Relaxed structures: Pb

The outermost plane of Pb on both faces of a (0001) film of Pb was replaced by Ge, Cd or Sn. The film has 5 atoms in its cell. They relaxed, at the in-plane lattice that an earlier step gave it.

A (0001) film of Pb, about 15 Å thick, relaxed in PBE (Quantum ESPRESSO):
5
Lattice="3.5061 0 0 -1.753 3.0364 0 0 0 24.9055" pbc="T T F"
Pb 0 2.024 6.604
Pb 1.753 1.012 9.427
Pb 0 2.024 12.453
Pb 1.753 1.012 15.479
Pb 0 2.024 18.301

A (0001) film of Pb, about 15 Å thick, with Ge for the outermost Pb, relaxed in PBE (Quantum ESPRESSO):
5
Lattice="3.5061 0 0 -1.753 3.0364 0 0 0 24.6552" pbc="T T F"
Ge 0 2.024 6.992
Pb 1.753 1.012 9.297
Pb 0 2.024 12.328
Pb 1.753 1.012 15.358
Ge 0 2.024 17.663

A (0001) film of Pb, about 15 Å thick, with Cd for the outermost Pb, relaxed in PBE (Quantum ESPRESSO):
5
Lattice="3.5061 0 0 -1.753 3.0364 0 0 0 24.6552" pbc="T T F"
Cd 0 2.024 6.593
Pb 1.753 1.012 9.379
Pb 0 2.024 12.328
Pb 1.753 1.012 15.276
Cd 0 2.024 18.062

A (0001) film of Pb, about 15 Å thick, with Sn for the outermost Pb, relaxed in PBE (Quantum ESPRESSO) (doubtful):
5
Lattice="3.5061 0 0 -1.753 3.0364 0 0 0 24.6552" pbc="T T F"
Sn 0 2.024 6.639
Pb 1.753 1.012 9.32
Pb 0 2.024 12.328
Pb 1.753 1.012 15.336
Sn 0 2.024 18.016
